Relaxed structures: Rb3NbSe3Te

One point defect at a time was put into Rb3NbSe3Te: Rb interstitial; Nb interstitial. The perfect cell has 32 atoms. Its lattice was held, and the atoms relaxed.

A neutral Rb interstitial in Rb3NbSe3Te (R3m), 32-atom cell, spin-polarized, relaxed in r2SCAN:
33
Lattice="-5.6523 -9.79 0 -5.6523 9.79 0 5.6523 -3.2633 -10.9687" pbc="T T T"
Rb 0.094 -10.11 -10.96
Rb -3.013 -4.496 -10.927
Se -2.329 0.548 -10.788
Se -0.019 -2.368 -10.493
Se 1.577 1.259 -10.426
Rb -1.172 3.386 -10.105
Nb 0.171 -6.397 -8.667
Te -5.652 -3.265 -8.553
Rb 2.474 -1.383 -8.26
Rb -2.447 -1.526 -8.072
Se 0.202 -8.656 -7.853
Se 2.134 -5.232 -7.919
Se -1.703 -5.228 -7.694
Rb -4.599 -6.738 -7.573
Te 0.082 0.054 -5.861
Nb -5.767 -3.155 -5.843
Rb -2.992 2.024 -5.575
Rb -2.121 -8.25 -5.438
Rb 0.272 -3.573 -5.381
Se -7.748 -2.04 -5.058
Se -3.85 -2.001 -4.986
Se -5.81 -5.348 -4.883
Nb 0.055 0.162 -3.176
Te -5.571 3.24 -3.134
Rb -3.107 -4.686 -2.903
Rb -5.856 -0.368 -2.76
Se -1.763 1.561 -2.467
Rb -2.559 5.193 -2.541
Se -3.576 -8.639 -2.379
Se -0.176 -2.039 -2.192
Nb -5.788 3.112 -0.455
Te -5.525 -3.183 -0.387
Rb -2.887 -0.595 -0.304

A neutral Rb interstitial in Rb3NbSe3Te (R3m), 32-atom cell, spin-polarized, relaxed in PBEsol:
33
Lattice="-5.5106 -9.5446 0 -5.5106 9.5446 0 5.5106 -3.1815 -10.9624" pbc="T T T"
Rb 0.016 -9.858 -10.95
Rb -2.956 -4.383 -10.92
Se -2.324 0.492 -10.819
Se -0.031 -2.379 -10.478
Se 1.555 1.231 -10.423
Rb -1.19 3.279 -10.128
Nb 0.184 -6.223 -8.658
Te -5.525 -3.184 -8.543
Rb 2.387 -1.35 -8.223
Rb -2.387 -1.465 -8.08
Se 0.192 -8.478 -7.859
Se 2.134 -5.078 -7.875
Se -1.686 -5.054 -7.705
Rb -4.525 -6.576 -7.592
Nb -5.619 -3.076 -5.851
Te 0.094 0.046 -5.84
Rb -2.937 1.945 -5.575
Rb -2.062 -8.009 -5.431
Rb 0.238 -3.505 -5.364
Se -7.588 -1.967 -5.048
Se -3.7 -1.927 -5.009
Se -5.652 -5.254 -4.876
Nb 0.067 0.163 -3.177
Te -5.416 3.132 -3.113
Rb -3.028 -4.547 -2.897
Rb -5.68 -0.403 -2.761
Se -1.749 1.569 -2.501
Rb -2.481 5.101 -2.548
Se -3.439 -8.388 -2.369
Se -0.171 -2.022 -2.178
Nb -5.643 2.996 -0.462
Te -5.327 -3.087 -0.367
Rb -2.743 -0.505 -0.278

A neutral Nb interstitial in Rb3NbSe3Te (R3m), 32-atom cell, spin-polarized, relaxed in r2SCAN:
33
Lattice="-5.6523 -9.79 0 -5.6523 9.79 0 5.6523 -3.2633 -10.9687" pbc="T T T"
Rb -3.294 -4.876 -10.806
Rb 3.154 -4.638 -10.829
Se 0.113 -2.111 -10.388
Se -1.962 1.178 -10.42
Se 1.923 1.308 -10.434
Nb -0.004 -6.547 -8.636
Te -5.638 -3.146 -8.467
Rb -2.499 -1.43 -8.164
Rb 2.635 -1.217 -8.14
Rb -0.074 3.05 -8.083
Se -1.925 -5.377 -7.793
Se 1.949 -5.405 -7.833
Se -0.012 -8.771 -7.748
Te 0.015 0.055 -5.823
Nb -5.666 -3.076 -5.709
Rb 0.062 -3.79 -5.616
Rb -3.165 2.082 -5.505
Rb -2.521 -7.701 -5.414
Se -5.635 -5.381 -4.889
Se -7.804 -1.971 -4.853
Se -3.507 -1.966 -4.836
Nb -1.562 -0.807 -3.756
Nb 1.477 -0.891 -3.657
Te -5.643 3.359 -2.987
Rb -2.487 5.12 -2.654
Rb -3.13 -4.645 -2.632
Rb -5.687 -0.272 -2.583
Se -2.246 1.001 -2.379
Se -0.133 -2.323 -2.348
Se -9.025 0.861 -2.241
Te -5.657 -3.283 -0.339
Nb -5.637 3.375 -0.294
Rb -5.548 -7.032 -0.113
